Orthorhombic Nb6SiC2N3 from first principles

Nb6SiC2N3 was modelled from W2CN (Amm2; itself made from WN by substitution) by replacing W by Nb, then replacing 33.3% of the C by Si in an ordered pattern.

r2SCAN: meta-GGA DFT (VASP), gave the structure
PBE: plane-wave DFT (Quantum ESPRESSO), relaxed for itself
PET-MAD-S 1.6: machine-learned potential, relaxed for itself

Computing times, on virtual CPUs of a shared server
Method | k-points | One run
r2SCAN (VASP) | 10×6×10 | not given
r2SCAN (GPAW) | 10×6×10 | 38 min on 8 CPUs
PBE (Quantum ESPRESSO) | 10×6×10 | not given
r2SCAN+rVV10 (VASP) | 10×6×10 | not given
PET-MAD-S 1.6 | n/a | under 1 s on 1 CPU
One run is the wall time to compute the 12-atom cell from scratch, at fixed geometry with those k-points, plus any analysis of its bands, orbitals and charges, which differs between methods.

The density of states is a broadened average over interpolated bands, and can be 20% or more from the value at the Fermi level itself. The formation energy's elemental references include diamond-cubic C.

The crystal is orthorhombic, Amm2 (No. 38), with a = 5.981 Å, b = 2.986 Å, c = 16.279 Å. Its sites are Si 2b (1/2, 0, 0.4397); C 2b (1/2, 0, 0.7739), 2a (0, 0, 0.1174); N 2a (0, 0, 0.4471), 2a (0, 0, 0.7752), 2b (1/2, 0, 0.1127); Nb 4c (0.226, 0, 0.0092), 4c (0.243, 0, 0.3242), 4c (0.253, 0, 0.6670).

Formation energy (eV/atom): r2SCAN gives −0.631, PBE gives −0.519, PET-MAD-S 1.6 gives −0.715
Volume per atom (Å³): r2SCAN gives 12.11, PBE gives 12.18, PET-MAD-S 1.6 gives 12.11
Bulk modulus (GPa): PET-MAD-S 1.6 gives 241
Density of states within 0.4 eV of E_F (states/eV per atom): r2SCAN gives 0.49, PBE gives 0.52

It has no band gap in r2SCAN, and the states at the Fermi level are mainly Nb d.

At 0 K, PET-MAD-S 1.6 finds no imaginary vibration in a supercell of 24 atoms.